V12AlGaN2 (R-3)

V12AlGaN2 was modelled from Ti6GaN (R-3) by replacing Ti by V, then replacing 50% of the Ga by Al in an ordered pattern.

Method
Structure relaxed by r2SCAN in the program VASP. Also run on that structure: EV93 (VASP). Relaxed separately: PBEsol (VASP) and the machine-learned potential SevenNet-0.

Computing times, on virtual CPUs of a shared Intel Xeon server
Method | k-points | One run
r2SCAN (VASP) | 6×6×6 | not given
PBEsol (VASP) | 6×6×6 | not given
EV93 (VASP) | 6×6×6 | not given
SevenNet-0 | n/a | under 1 s on 1 CPU
PBEsol+DMFT (w2dynamics) | 6×6×6 | 19 min on 8 CPUs
One run is the wall time to compute the 16-atom cell from scratch, at fixed geometry with those k-points, plus any analysis of its bands, orbitals and charges, which differs between methods. DMFT's k-points and times are for primitive cells, which can have fewer atoms, and one run covers its bands and all the iterations of its loop.

EV93 is Engel and Vosko's GGA, whose exchange was fitted to atoms' potentials and not to energies. The density of states is a broadened average over interpolated bands, and can be 20% or more from the value at the Fermi level itself. The k-mesh alone can make changes of about 3% in the density of states, so its trend here is hardly resolved.

Structure
The crystal is trigonal (R-3). Its primitive cell in extended XYZ format, in Å:
16
Lattice="3.6267 2.0939 -4.4353 -3.6267 2.0939 -4.4353 0 4.1878 4.4353" pbc="T T T"
N 0 4.188 -5.536
N 0 4.188 1.101
V -0.345 5.761 -4.366
V -0.433 1.587 -2.258
V 0.433 6.789 -2.178
V 0.345 2.615 -0.07
V -1.19 3.102 -4.366
V 2.469 5.114 -2.258
V -2.469 3.262 -2.178
V 1.19 5.273 -0.07
V 1.535 3.7 -4.366
V -2.036 5.863 -2.258
V 2.036 2.513 -2.178
V -1.535 4.675 -0.07
Al 0 0 0
Ga 0 4.188 -2.218

Properties
Method | Formation energy (eV/atom) | Volume per atom (Å³) | Density of states within 0.4 eV of E_F (states/eV per atom)
r2SCAN | −0.437 | 12.63 | 0.85
PBEsol | −0.420 | 12.36 | 0.98
SevenNet-0 | −0.434 | 12.85 | n/a
EV93 | n/a | n/a | 0.93

It has no band gap in r2SCAN, and the states at the Fermi level are mainly V d. Dynamical mean-field theory (PBEsol+DMFT in w2dynamics; U = 5.8 eV and J = 0.64 eV on V d; a static U of 6 eV on N p) describes the paramagnet at 600 K. Such results depend on U and J, and some true Mott insulators stay metals. The paramagnet is a Fermi liquid. It has a mass enhancement of 1.4 and no large unscreened d moment.

Stability
At 0 K, SevenNet-0 finds it unstable against strain.